Relaxed structures: CdZnTe2

The amount of Mn in CdZnTe2 was varied, by putting it in place of one Zn atom in cells of 28 and 16 atoms. In each cell the atoms and the lattice relaxed.

Mn substituting for Zn in CdZnTe2 (R3m), 14.3% Mn, spin-polarized, relaxed in PBE (VASP):
{"group": "R3", "cell": {"a": 11.984, "c": 22.282}, "sites": [["Cd", "3a", 0, 0, 0.4987], ["Cd", "9b", 0.0482, 0.2393, 0.1655], ["Cd", "9b", 0.1428, 0.714, 0.4984], ["Mn", "3a", 0, 0, 0.0022], ["Te", "3a", 0, 0, 0.3704], ["Te", "3a", 0, 0, 0.8805], ["Te", "9b", 0.0483, 0.2382, 0.5472], ["Te", "9b", 0.0485, 0.2418, 0.0372], ["Te", "9b", 0.142, 0.7132, 0.3703], ["Te", "9b", 0.1432, 0.7145, 0.8801], ["Zn", "9b", 0.0461, 0.2367, 0.6672], ["Zn", "9b", 0.1433, 0.7135, 0.0002]]}

Mn substituting for Zn in CdZnTe2 (R3m), 25% Mn, spin-polarized, relaxed in PBE (VASP):
{"group": "R3m", "cell": {"a": 9.075, "c": 22.278}, "sites": [["Cd", "3a", 0, 0, 0.4984], ["Cd", "9b", 0.0008, 0.5004, 0.4987], ["Mn", "3a", 0, 0, 0.0025], ["Te", "3a", 0, 0, 0.37], ["Te", "3a", 0, 0, 0.8808], ["Te", "9b", 0.0039, 0.502, 0.3705], ["Te", "9b", 0.1667, 0.3334, 0.2133], ["Zn", "9b", 0.1668, 0.3336, 0.3336]]}
